Relaxed structures: TaB

In TaB, every Ta atom was replaced by V or Nb. Each began in the structure of TaB, and the atoms and the lattice relaxed within its symmetry.

TaB (Cmcm), relaxed in BLYP (VASP):
{"group": "Cmcm", "cell": {"a": 3.339, "b": 8.828, "c": 3.187}, "sites": [["B", "4c", 0, 0.4418, 0.75], ["Ta", "4c", 0, 0.1457, 0.75]]}

VB (Cmcm), relaxed in BLYP (VASP):
{"group": "Cmcm", "cell": {"a": 3.092, "b": 8.119, "c": 2.988}, "sites": [["B", "4c", 0, 0.4392, 0.75], ["V", "4c", 0, 0.1481, 0.75]]}

NbB (Cmcm), relaxed in BLYP (VASP):
{"group": "Cmcm", "cell": {"a": 3.363, "b": 8.898, "c": 3.199}, "sites": [["B", "4c", 0, 0.4439, 0.75], ["Nb", "4c", 0, 0.1456, 0.75]]}

VB (Cmcm), held on the lattice of TaB, relaxed in PBEsol (our DFT code):
{"group": "Cmcm", "cell": {"a": 3.264, "b": 8.65, "c": 3.145}, "sites": [["B", "4c", 0, 0.4419, 0.75], ["V", "4c", 0, 0.1427, 0.75]]}

VB (Cmcm), held on the lattice of TaB, relaxed in BLYP (VASP):
{"group": "Cmcm", "cell": {"a": 3.339, "b": 8.827, "c": 3.188}, "sites": [["B", "4c", 0, 0.4461, 0.75], ["V", "4c", 0, 0.1426, 0.75]]}
